Crystal record: Co2NiGe3 (C2/m)

Co2NiGe3 was derived from Co2NiAl3 (C2/m; itself made from Al by substitution) by replacing Al by Ge.

The DFT code relaxed the cell in PBEsol, with the DFT code's soft PAW datasets, plane waves to 420 eV, Gaussian smearing of 0.1 eV. A copy was also relaxed with the machine-learned potential PET-OMat-S and r2SCAN.

Computing times, on virtual CPUs of a shared AMD EPYC server
Method | k-points | One run
PBEsol | 11×11×8 | 72 s on 1 CPU
r2SCAN | 11×11×8 | 73 s on 1 CPU
PET-OMat-S | n/a | under 1 s on 1 CPU
One run is the wall time to compute the 6-atom cell from scratch, at fixed geometry with those k-points, plus any analysis of its bands, orbitals and charges, which differs between methods.

The properties listed below are for a state with no moment on Co or Ni. The density of states is a broadened average over interpolated bands, and can be 20% or more from the value at the Fermi level itself. A review of the runs doubts the density of states, formation energy, bulk modulus and volume per atom from r2SCAN, as this method may have relaxed the cell to another structure than the given one.

data_Co2NiGe3
_symmetry_space_group_name_H-M 'C2/m'
_symmetry_Int_Tables_number 12
_cell_length_a 8.151
_cell_length_b 3.754
_cell_length_c 5.107
_cell_angle_alpha 90
_cell_angle_beta 106.86
_cell_angle_gamma 90
loop_
_atom_site_label
_atom_site_fract_x
_atom_site_fract_y
_atom_site_fract_z
Ge1 0.3318 0 0.266
Ge2 0 0 0
Co1 0.6316 0 0.2468
Ni1 0 0 0.5

Property | Method and value
Formation energy (eV/atom) | PBEsol gives −0.128, PET-OMat-S gives −0.061, r2SCAN gives 0.085
Volume per atom (Å³) | PBEsol gives 12.46, PET-OMat-S gives 12.92, r2SCAN gives 13.08
Bulk modulus (GPa) | PBEsol gives 147, PET-OMat-S gives 139, r2SCAN gives 111
Density of states at E_F (states/eV per atom) | PBEsol gives 0.60, r2SCAN gives 0.47

It has no band gap in PBEsol. The hybrid HSE06 in a DFT program has no result, as it relaxes the crystal to another structure. The hybrid HISS+SOC in a DFT program has no result, as it relaxes the crystal to another structure.

At 0 K, PBEsol finds no imaginary vibration at the zone centre, though PET-OMat-S finds a vibration that is very soft or unstable.